Relaxed structures: CeBiTe

Biaxial strain was applied to CeBiTe in the (100) plane. Positive strain is tensile. Indices refer to the conventional cell of the ordered crystal (P4/nmm). The atoms and the rest of the lattice relaxed, so that the only stress is the imposed one.

CeBiTe (P4/nmm), -1.5% biaxial strain in the (100) plane, spin-polarized, relaxed in PBEsol (VASP):
{"group": "Pmmn", "origin": 2, "cell": {"a": 4.348, "b": 4.477, "c": 9.007}, "sites": [["Bi", "2a", 0.25, 0.25, 0.0009], ["Ce", "2b", 0.25, 0.75, 0.2855], ["Te", "2b", 0.25, 0.75, 0.6371]]}

CeBiTe (P4/nmm), -3% biaxial strain in the (100) plane, spin-polarized, relaxed in PBEsol (VASP):
{"group": "Pmmn", "origin": 2, "cell": {"a": 4.282, "b": 4.539, "c": 8.87}, "sites": [["Bi", "2a", 0.25, 0.25, 0.002], ["Ce", "2b", 0.25, 0.75, 0.2863], ["Te", "2b", 0.25, 0.75, 0.6391]]}

CeBiTe (P4/nmm), -4.5% biaxial strain in the (100) plane, spin-polarized, relaxed in PBEsol (VASP):
{"group": "Pmmn", "origin": 2, "cell": {"a": 4.215, "b": 4.603, "c": 8.733}, "sites": [["Bi", "2a", 0.25, 0.25, 0.0033], ["Ce", "2b", 0.25, 0.75, 0.2873], ["Te", "2b", 0.25, 0.75, 0.6413]]}

CeBiTe (P4/nmm), -4.5% biaxial strain in the (100) plane, other dimensions held, spin-polarized, relaxed in PBEsol (VASP):
{"group": "Pmmn", "origin": 2, "cell": {"a": 4.215, "b": 4.414, "c": 8.733}, "sites": [["Bi", "2a", 0.25, 0.25, 0.0022], ["Ce", "2b", 0.25, 0.75, 0.2861], ["Te", "2b", 0.25, 0.75, 0.6394]]}
